Crystal record: LaY2Fe9 (R-3m)

LaY2Fe9 was derived from LaY2Ni9 (R-3m) by replacing Ni by Fe.

How was it computed?
We optimised the atoms and lattice with plane-wave r2SCAN in VASP, keeping the symmetry. We then ran BEEF-vdW (VASP) on the result. For comparison we relaxed it with PBEsol (VASP) and the machine-learned potential MACE-MPA-0.

Computing times, on virtual CPUs of a shared Intel Xeon server
Method | k-points | One run
r2SCAN (VASP) | 8×8×8 | not given
r2SCAN (GPAW) | 8×8×8 | 42 min on 8 CPUs
PBEsol (VASP) | 8×8×8 | not given
BEEF-vdW (VASP) | 8×8×8 | not given
MACE-MPA-0 | n/a | under 1 s on 1 CPU
PBEsol+DMFT (w2dynamics) | 8×8×8 | not given
One run is the wall time to compute the 12-atom cell from scratch, at fixed geometry with those k-points, plus any analysis of its bands, orbitals and charges, which differs between methods. DMFT's k-points and times are for primitive cells, which can have fewer atoms, and one run covers its bands and all the iterations of its loop.

r2SCAN tends to overstate a metal's moments. BEEF-vdW is a GGA with nonlocal correlation for dispersion forces, fitted with surface chemistry in mind. The density of states is a broadened average over interpolated bands, and can be 20% or more from the value at the Fermi level itself. The spins were started parallel, and another order may lie lower. A review of the runs doubts the density of states from PBEsol (VASP) and BEEF-vdW (VASP), as the average over energy may be far from the value at the Fermi level itself, and can even change the other way.

What does the calculation predict?
Property | r2SCAN | PBEsol | MACE-MPA-0 | BEEF-vdW
Formation energy (eV/atom) | 0.061 | −0.006 | −0.015 | n/a
Spin moment per atom (μB) | 1.62 | 1.29 | n/a | 1.51
Volume per atom (Å³) | 16.10 | 14.61 | 15.97 | n/a
Bulk modulus (GPa) | n/a | n/a | 108 | n/a
Density of states within 0.4 eV of E_F (states/eV per atom) | 0.93 | 1.09 | n/a | 1.07

It has no band gap in r2SCAN, and the states at the Fermi level are mainly Fe d. Dynamical mean-field theory (PBEsol+DMFT in w2dynamics; U = 6.6 eV and J = 0.82 eV on Fe d; no 4f states) describes the paramagnet at 600 K. Such results depend on U and J. The paramagnet is a metal whose quasiparticles are damped, so its mass enhancement is rough. It has a mass enhancement of 3.8 and unscreened d moments of up to 1.9 μB.

What is known of its stability?
At 0 K, MACE-MPA-0 finds no imaginary vibration in a supercell of 48 atoms. In r2SCAN it is unstable against its elements.

Where are the atoms?
The crystal is trigonal (R-3m). Its primitive cell in extended XYZ format, in Å:
12
Lattice="-5.2155 0 0 2.6077 -4.5167 0 2.6077 1.5056 8.203" pbc="T T T"
Fe 2.608 -1.506 4.102
Fe 0 0 8.184
Fe 0 -3.011 0.019
Fe 1.319 -0.761 6.182
Fe -1.319 -2.25 2.021
Fe 2.608 -2.994 6.182
Fe -2.608 -0.017 2.021
Fe -1.319 -0.761 6.182
Fe 1.319 -2.25 2.021
Y 0 0 3.495
Y 0 -3.011 4.708
La 0 0 0